BaAl2HfO6 (R32)

BaAl2HfO6 was derived from BaAl2ZrO6 (R32; itself made from LaAlO3 by substitution) by replacing Zr by Hf.

Structure relaxed by PBE in the program GPAW. Also run on that structure: the hybrid HSE06@PBE (GPAW). Relaxed separately: the machine-learned potential MACE-MPA-0.

Computing times, on virtual CPUs of a shared server
Method | k-points | One run
PBE (GPAW) | 6×6×6 | 2.8 min on 2 CPUs
HSE06@PBE (GPAW) | 4×4×4 | 3.4 min on 4 CPUs
MACE-MPA-0 | n/a | under 1 s on 1 CPU
One run is the wall time to compute the 10-atom cell from scratch, at fixed geometry with those k-points, plus any analysis of its bands, orbitals and charges, which differs between methods.

A machine-learned potential finds that this structure, once disturbed, distorts and gains at least 134 meV per atom. The HSE06@PBE k-mesh misses a band edge, which was reached by a step of 0.08 eV along the PBE bands.

The crystal is trigonal (R32). Its primitive cell in JSON:
{"lattice_angstrom": [[2.7004, 1.5591, 4.4294], [-2.7004, 1.5591, 4.4294], [0.0, -3.1182, 4.4294]], "species": ["O", "O", "O", "O", "O", "O", "Al", "Al", "Hf", "Ba"], "fractional": [[0.5347, 0.0, 0.4653], [0.0, 0.4653, 0.5347], [0.4653, 0.5347, 0.0], [0.883, 0.5, 0.117], [0.117, 0.883, 0.5], [0.5, 0.117, 0.883], [0.7452, 0.7452, 0.7452], [0.2548, 0.2548, 0.2548], [0.5, 0.5, 0.5], [0.0, 0.0, 0.0]]}

At 0 K, MACE-MPA-0 finds it unstable, with imaginary vibration at the zone centre (down to 230i cm⁻¹).

Band gap (eV): PBE gives 3.12, HSE06@PBE gives 4.90
Formation energy (eV/atom): PBE gives −2.801, MACE-MPA-0 gives −3.001
Volume per atom (Å³): PBE gives 11.19, MACE-MPA-0 gives 11.25

In PBE the gap is nearly direct; the valence edge is mainly O p; the conduction edge is mainly Hf d and Hf s.